Relaxed structures: AuBi

Films of AuBi with (10-10) faces were cut to different thicknesses. Each has the bulk's composition, and bare surfaces. The in-plane lattice was held at the bulk's, and all atoms relaxed.

The (10-10) surface of AuBi (P63/mmc), 4.0 Å film, relaxed in r2SCAN:
4
Lattice="4.6067 0 0 0 5.5801 0 0 0 15.6417" pbc="T T F"
Bi 0 1.395 6.822
Au 2.303 0 7.821
Au 2.303 2.79 7.821
Bi 0 4.185 8.82

The (10-10) surface of AuBi (P63/mmc), 4.0 Å film, relaxed in PBEsol:
4
Lattice="4.5747 0 0 0 5.5203 0 0 0 15.6417" pbc="T T F"
Bi 0 1.38 6.822
Au 2.287 0 7.821
Au 2.287 2.76 7.821
Bi 0 4.14 8.82

The (10-10) surface of AuBi (P63/mmc), 7.9 Å film, relaxed in r2SCAN:
8
Lattice="4.6067 0 0 0 5.5801 0 0 0 19.6043" pbc="T T F"
Bi 0 1.395 6.663
Au 2.303 0.005 7.794
Au 2.303 2.785 7.794
Bi 0 4.185 8.851
Bi 2.303 1.395 10.753
Au 0 2.795 11.81
Au 0 5.575 11.81
Bi 2.303 4.185 12.942

The (10-10) surface of AuBi (P63/mmc), 7.9 Å film, relaxed in PBEsol:
8
Lattice="4.5747 0 0 0 5.5203 0 0 0 19.6043" pbc="T T F"
Bi 0 1.38 6.713
Au 2.287 0.003 7.845
Au 2.287 2.757 7.845
Bi 0 4.14 8.923
Bi 2.287 1.38 10.681
Au 0 2.763 11.759
Au 0 5.518 11.759
Bi 2.287 4.14 12.892

The (10-10) surface of AuBi (P63/mmc), 11.9 Å film, relaxed in r2SCAN:
12
Lattice="4.6067 0 0 0 5.5801 0 0 0 23.5669" pbc="T T F"
Bi 0 1.395 6.639
Au 2.303 0.003 7.778
Au 2.303 2.787 7.778
Bi 0 4.185 8.853
Bi 2.303 1.395 10.625
Au 0 0 11.783
Au 0 2.79 11.783
Bi 2.303 4.185 12.942
Bi 0 1.395 14.714
Au 2.303 2.793 15.789
Au 2.303 5.577 15.789
Bi 0 4.185 16.928

The (10-10) surface of AuBi (P63/mmc), 11.9 Å film, relaxed in PBEsol:
12
Lattice="4.5747 0 0 0 5.5203 0 0 0 23.5669" pbc="T T F"
Bi 0 1.38 6.709
Au 2.287 2.761 7.847
Au 2.287 5.519 7.847
Bi 0 4.14 8.958
Bi 2.287 1.38 10.604
Au 0 0 11.783
Au 0 2.76 11.783
Bi 2.287 4.14 12.963
Bi 0 1.38 14.609
Au 2.287 0.001 15.72
Au 2.287 2.759 15.72
Bi 0 4.14 16.858

The (10-10) surface of AuBi (P63/mmc), 15.9 Å film, relaxed in r2SCAN:
16
Lattice="4.6067 0 0 0 5.5801 0 0 0 27.5295" pbc="T T F"
Bi 0 1.395 6.596
Au 2.303 0.003 7.742
Au 2.303 2.787 7.742
Bi 0 4.185 8.835
Bi 2.303 1.395 10.577
Au 0 0.001 11.761
Au 0 2.789 11.761
Bi 2.303 4.185 12.939
Bi 0 1.395 14.591
Au 2.303 2.791 15.769
Au 2.303 5.58 15.769
Bi 0 4.185 16.952
Bi 2.303 1.395 18.695
Au 0 2.793 19.787
Au 0 5.577 19.787
Bi 2.303 4.185 20.934

The (10-10) surface of AuBi (P63/mmc), 15.9 Å film, relaxed in PBEsol:
16
Lattice="4.5747 0 0 0 5.5203 0 0 0 27.5295" pbc="T T F"
Bi 0 1.38 6.694
Au 2.287 2.761 7.84
Au 2.287 5.519 7.84
Bi 0 4.14 8.974
Bi 2.287 1.38 10.577
Au 0 2.761 11.788
Au 0 5.52 11.788
Bi 2.287 4.14 13.011
Bi 0 1.38 14.518
Au 2.287 0.001 15.742
Au 2.287 2.759 15.742
Bi 0 4.14 16.952
Bi 2.287 1.38 18.555
Au 0 0.001 19.689
Au 0 2.759 19.689
Bi 2.287 4.14 20.836
